Y3FeAl3Sn2 (P-62m)

The starting structure is a calculated one from the Alexandria database (agm002198057).

How was it computed?
r2SCAN: meta-GGA DFT (our DFT code), gave the structure
HSE06: hybrid DFT (our DFT code), at the r2SCAN geometry
PBEsol: plane-wave DFT (our DFT code), relaxed for itself
PET-OMat-S: machine-learned potential, relaxed for itself

Computing times, on virtual CPUs of a shared AMD EPYC server
Method | k-points | One run
r2SCAN (our DFT code) | 5×5×7 | 48 s on 1 CPU
r2SCAN (VASP) | 5×5×7 | not given
PBEsol (our DFT code) | 5×5×7 | 28 s on 1 CPU
mBEEF (VASP) | 5×5×7 | not given
r2SCAN (our DFT code, second run) | 5×5×7 | 29 s on 1 CPU
HSE06 (our DFT code) | 5×5×7 | 2 min on 4 CPUs
HSEsol (our DFT code) | 5×5×7 | 89 s on 4 CPUs
PET-OMat-S | n/a | under 1 s on 1 CPU
One run is the wall time to compute the 9-atom cell from scratch, at fixed geometry with those k-points, plus any analysis of its bands, orbitals and charges, which differs between methods.

The properties listed below are for a state with no moment on Fe. HSE06 tends to make a metal's bands too wide and its moments too large, so a GGA is often nearer to measurement. The density of states is a broadened average over interpolated bands, and can be 20% or more from the value at the Fermi level itself.

Where are the atoms?
The crystal is hexagonal, P-62m (No. 189), with a = 7.228 Å, c = 4.285 Å. Its sites are Al 3g (0, 0.7865, 1/2); Fe 1a (0, 0, 0); Y 3f (0, 0.3836, 0); Sn 2d (1/3, 2/3, 1/2).

What does the calculation predict?
Property | Method and value
Formation energy (eV/atom) | r2SCAN gives −0.574, PBEsol gives −0.614, PET-OMat-S gives −0.564
Volume per atom (Å³) | r2SCAN gives 21.55, PBEsol gives 20.90, PET-OMat-S gives 21.75
Bulk modulus (GPa) | PBEsol gives 83, PET-OMat-S gives 71
Density of states at E_F (states/eV per atom) | r2SCAN gives 0.31, HSE06 gives 0.17, PBEsol gives 0.45
Shear modulus (GPa) | PBEsol gives 57, PET-OMat-S gives 42
Debye temperature from elasticity (K) | PBEsol gives 379, PET-OMat-S gives 330
Highest phonon at Γ (cm⁻¹) | PBEsol gives 348, PET-OMat-S gives 324

It has no band gap in r2SCAN, and the states at the Fermi level are mainly Y d and Fe d. It has none in HSE06 or HSEsol either.

What is known of its stability?
At 0 K, PBEsol finds no imaginary vibration at the zone centre.